Relaxed structures: Sc2In

The outermost plane of Sc on both faces of a (10-10) film of Sc2In was replaced by Y, La or Hf. The film has 12 atoms in its cell. They relaxed, at the in-plane lattice that an earlier step gave it.

A (10-10) film of Sc2In, about 9 Å thick, relaxed in PBEsol (Quantum ESPRESSO):
12
Lattice="4.9878 0 0 0 6.1954 0 0 0 20.2048" pbc="T T F"
Sc 0 4.647 6.481
In 0 1.549 6.58
Sc 2.494 0.015 7.884
Sc 2.494 3.082 7.884
Sc 0 1.549 9.408
In 0 4.647 9.369
In 2.494 1.549 10.836
Sc 2.494 4.647 10.797
Sc 0 3.113 12.321
Sc 0 6.18 12.321
In 2.494 4.647 13.625
Sc 2.494 1.549 13.724

A (10-10) film of Sc2In, about 9 Å thick, with Y for the outermost Sc, relaxed in PBEsol (Quantum ESPRESSO):
12
Lattice="4.9878 0 0 0 6.1954 0 0 0 20.2369" pbc="T T F"
Y 0 4.647 6.27
In 0 1.549 6.61
Sc 2.494 0.019 7.946
Sc 2.494 3.079 7.946
In 0 4.647 9.342
Sc 0 1.549 9.436
Sc 2.494 4.647 10.8
In 2.494 1.549 10.895
Sc 0 3.117 12.291
Sc 0 6.177 12.291
In 2.494 4.647 13.627
Y 2.494 1.549 13.967

A (10-10) film of Sc2In, about 9 Å thick, with La for the outermost Sc, relaxed in PBEsol (Quantum ESPRESSO):
12
Lattice="4.9878 0 0 0 6.1954 0 0 0 20.2369" pbc="T T F"
La 0 4.647 6.064
In 0 1.549 6.653
Sc 2.494 0.017 7.968
Sc 2.494 3.081 7.968
In 0 4.647 9.3
Sc 0 1.549 9.462
Sc 2.494 4.647 10.775
In 2.494 1.549 10.937
Sc 0 3.115 12.269
Sc 0 6.179 12.269
In 2.494 4.647 13.584
La 2.494 1.549 14.173

A (10-10) film of Sc2In, about 9 Å thick, with Hf for the outermost Sc, relaxed in PBEsol (Quantum ESPRESSO):
12
Lattice="4.9878 0 0 0 6.1954 0 0 0 20.2369" pbc="T T F"
In 0 1.549 6.487
Hf 0 4.647 6.701
Sc 2.494 3.114 7.798
Sc 2.494 6.179 7.798
Sc 0 1.549 9.342
In 0 4.647 9.515
In 2.494 1.549 10.722
Sc 2.494 4.647 10.895
Sc 0 0.017 12.439
Sc 0 3.081 12.439
Hf 2.494 1.549 13.536
In 2.494 4.647 13.75
